Relaxed structures: YScIn2N4

In YScIn2N4, every Y atom was replaced by Al or Lu. Each began in the structure of YScIn2N4, and the atoms and the lattice relaxed within its symmetry.

YScIn2N4 (R-3m), relaxed in r2SCAN (VASP):
{"group": "R-3m", "cell": {"a": 3.344, "c": 31.825}, "sites": [["In", "6c", 0, 0, 0.2478], ["N", "6c", 0, 0, 0.128], ["N", "6c", 0, 0, 0.3767], ["Sc", "3b", 0, 0, 0.5], ["Y", "3a", 0, 0, 0]]}

YScIn2N4 (R-3m), relaxed in SCAN+rVV10 (VASP):
{"group": "R-3m", "cell": {"a": 3.333, "c": 31.713}, "sites": [["In", "6c", 0, 0, 0.2477], ["N", "6c", 0, 0, 0.1281], ["N", "6c", 0, 0, 0.3768], ["Sc", "3b", 0, 0, 0.5], ["Y", "3a", 0, 0, 0]]}

LuScIn2N4 (R-3m), relaxed in PBEsol (VASP):
{"group": "R-3m", "cell": {"a": 3.303, "c": 31.444}, "sites": [["In", "6c", 0, 0, 0.2484], ["Lu", "3a", 0, 0, 0], ["N", "6c", 0, 0, 0.1279], ["N", "6c", 0, 0, 0.3753], ["Sc", "3b", 0, 0, 0.5]]}

LuScIn2N4 (R-3m), relaxed in SCAN+rVV10 (VASP):
{"group": "R-3m", "cell": {"a": 3.304, "c": 31.54}, "sites": [["In", "6c", 0, 0, 0.2485], ["Lu", "3a", 0, 0, 0], ["N", "6c", 0, 0, 0.1276], ["N", "6c", 0, 0, 0.3755], ["Sc", "3b", 0, 0, 0.5]]}
